Relaxed structures: NaNbO2S

Hydrostatic pressure was applied to NaNbO2S. The atoms and the lattice relaxed at each pressure.

NaNbO2S (P4/mmm), at 5 GPa, relaxed in PBEsol:
{"group": "P4/mmm", "cell": {"a": 3.879, "c": 4.891}, "sites": [["Na", "1d", 0.5, 0.5, 0.5], ["Nb", "1a", 0, 0, 0], ["O", "2f", 0, 0.5, 0], ["S", "1b", 0, 0, 0.5]]}

NaNbO2S (P4/mmm), at 10 GPa, relaxed in PBEsol:
{"group": "P4/mmm", "cell": {"a": 3.849, "c": 4.825}, "sites": [["Na", "1d", 0.5, 0.5, 0.5], ["Nb", "1a", 0, 0, 0], ["O", "2f", 0, 0.5, 0], ["S", "1b", 0, 0, 0.5]]}

NaNbO2S (P4/mmm), at 15 GPa, relaxed in PBEsol:
{"group": "P4/mmm", "cell": {"a": 3.821, "c": 4.768}, "sites": [["Na", "1d", 0.5, 0.5, 0.5], ["Nb", "1a", 0, 0, 0], ["O", "2f", 0, 0.5, 0], ["S", "1b", 0, 0, 0.5]]}

NaNbO2S (P4/mmm), at 20 GPa, relaxed in PBEsol:
{"group": "P4/mmm", "cell": {"a": 3.796, "c": 4.718}, "sites": [["Na", "1d", 0.5, 0.5, 0.5], ["Nb", "1a", 0, 0, 0], ["O", "2f", 0, 0.5, 0], ["S", "1b", 0, 0, 0.5]]}
